Relaxed structures: In2GaAsSb2

The As and Sb atoms of In2GaAsSb2 were arranged in different patterns on the sites that they share. All patterns used one cell of 12 atoms with 6 of these sites, and the atoms and the lattice relaxed.

In2GaAsSb2 (C2), relaxed in PBEsol (VASP):
{"group": "C2", "cell": {"a": 6.856, "b": 13.485, "c": 3.767, "beta": 123.27}, "sites": [["As", "2b", 0, 0.8203, 0.5], ["Ga", "2a", 0, 0.6868, 0], ["In", "2a", 0, 0.3386, 0], ["In", "2a", 0, 0.9749, 0], ["Sb", "2b", 0, 0.1604, 0.5], ["Sb", "2b", 0, 0.5191, 0.5]]}

In2GaAsSb2 (C2), relaxed in vdW-DF-cx (SIESTA):
{"group": "C2", "cell": {"a": 6.939, "b": 13.611, "c": 3.815, "beta": 123.29}, "sites": [["As", "2a", 0, 0.8212, 0], ["Ga", "2b", 0, 0.687, 0.5], ["In", "2b", 0, 0.3382, 0.5], ["In", "2b", 0, 0.9753, 0.5], ["Sb", "2a", 0, 0.1604, 0], ["Sb", "2a", 0, 0.5178, 0]]}

In2GaAsSb2 (C2), C2 order with 56% unlike pairs, unstable to distortion according to a learned potential, relaxed in vdW-DF-cx (SIESTA):
{"group": "C2", "cell": {"a": 7.462, "b": 12.361, "c": 7.028, "beta": 110.21}, "sites": [["As", "2a", 0, 0.0785, 0], ["As", "2b", 0, 0.913, 0.5], ["Ga", "4c", 0.2033, 0.9254, 0.2449], ["In", "4c", 0.2224, 0.0802, 0.7439], ["In", "4c", 0.2479, 0.7457, 0.7475], ["Sb", "2a", 0, 0.4192, 0], ["Sb", "2a", 0, 0.7535, 0], ["Sb", "2b", 0, 0.2688, 0.5], ["Sb", "2b", 0, 0.5644, 0.5]]}

In2GaAsSb2 (C2/m), C2 order with 50% unlike pairs, unstable to distortion according to a learned potential, relaxed in vdW-DF-cx (SIESTA):
{"group": "C2/m", "cell": {"a": 7.102, "b": 12.295, "c": 7.302, "beta": 108.46}, "sites": [["As", "4h", 0, 0.16, 0.5], ["Ga", "4i", 0.2139, 0, 0.716], ["In", "8j", 0.2442, 0.1786, 0.2612], ["Sb", "2a", 0, 0, 0], ["Sb", "2d", 0, 0.5, 0.5], ["Sb", "4g", 0, 0.3521, 0]]}
